Trigonal MgLu2SnO6 from first principles

MgLu2SnO6 was derived from MgLa2SnO6 (R-3) by replacing La by Lu.

Our DFT code relaxed the cell in r2SCAN, with our DFT code's soft PAW datasets, plane waves to 500 eV, Gaussian smearing of 0.02 eV. That geometry also served for the hybrid HSE06 (VASP). A copy was also relaxed with PBEsol (VASP) and the machine-learned potential SevenNet-0.

Computing times, on virtual CPUs of a shared AMD EPYC server
Method | k-points | One run
r2SCAN (our DFT code) | 5×5×5 | 25 s on 1 CPU
PBEsol (VASP) | 5×5×5 | not given
r2SCAN+D3(BJ) (our DFT code) | 5×5×5 | 17 s on 1 CPU
OFR2 (VASP) | 5×5×5 | not given
DD-RSH-CAM (VASP) | 3×3×3 | not given
HSE06 (VASP) | 3×3×3 | not given
HSE06+BSE (VASP) | 5×5×5 | not given
SevenNet-0 | n/a | under 1 s on 1 CPU
One run is the wall time to compute the 10-atom cell from scratch, at fixed geometry with those k-points, plus any analysis of its bands, orbitals and charges, which differs between methods. One run of DD-RSH-CAM (VASP) leaves out the run for its permittivity. Semilocal runs correct the energies, forces and stresses of HSE06 (VASP) for a coarse k-mesh, and a single run's time leaves them out. The time of a method with +BSE in its name includes its semilocal bands and screening, but not the run whose gap it borrows.

The HSE06 k-mesh is coarse, which can put its gap about 0.05 eV off.

Property | r2SCAN | HSE06 | PBEsol | SevenNet-0
Band gap (eV) | 4.43 | 5.49 | 3.59 | n/a
Formation energy (eV/atom) | −3.000 | n/a | −2.833 | −2.826
Volume per atom (Å³) | 12.42 | n/a | 12.46 | 12.82
Mean static permittivity | 12.4 | n/a | 12.5 | n/a
Bulk modulus (GPa) | n/a | n/a | 119 | 105
Harmonic-mean electron mass (m_e) | 0.383 | 0.373 | 0.362 | n/a
Mean electronic permittivity | 3.76 | n/a | 4.06 | n/a
Shear modulus (GPa) | n/a | n/a | 66 | 62
Debye temperature from elasticity (K) | n/a | n/a | 413 | 401
Highest TO phonon at Γ (cm⁻¹) | 668 | n/a | 644 | 609

In r2SCAN the gap is indirect; the valence edge is mainly O p; the conduction edge is mainly Lu s and O s. The hybrid DD-RSH-CAM in the program VASP disagrees on the band gap, giving 6.97 eV. Excitons were added by the Bethe-Salpeter equation (HSE06+BSE, in VASP), on PBEsol bands moved rigidly to the gap of HSE06. The equation's k-mesh and limited bands can put its refractive index 5% off, or 10% near the absorption edge. HSE06's gap is often 1 to 3 eV too narrow in a wide-gap crystal, and about 1 eV in a thin film, which puts the excitons too low by as much, and an index up to 15% too high. In HSE06+BSE, the mean refractive index at 589 nm is 2.04.

At 0 K, r2SCAN finds no imaginary vibration at the zone centre.

The crystal is trigonal, R-3 (No. 148, hexagonal axes), with a = 5.503 Å, c = 14.208 Å. Its sites are O 18f (0.0634, 0.3570, 0.0756); Mg 3a (0, 0, 0); Sn 3b (0, 0, 1/2); Lu 6c (0, 0, 0.2850). Lu has 6 O at 2.16 to 2.38 Å; Mg has 6 O at 2.11 Å; Sn has 6 O at 2.06 Å.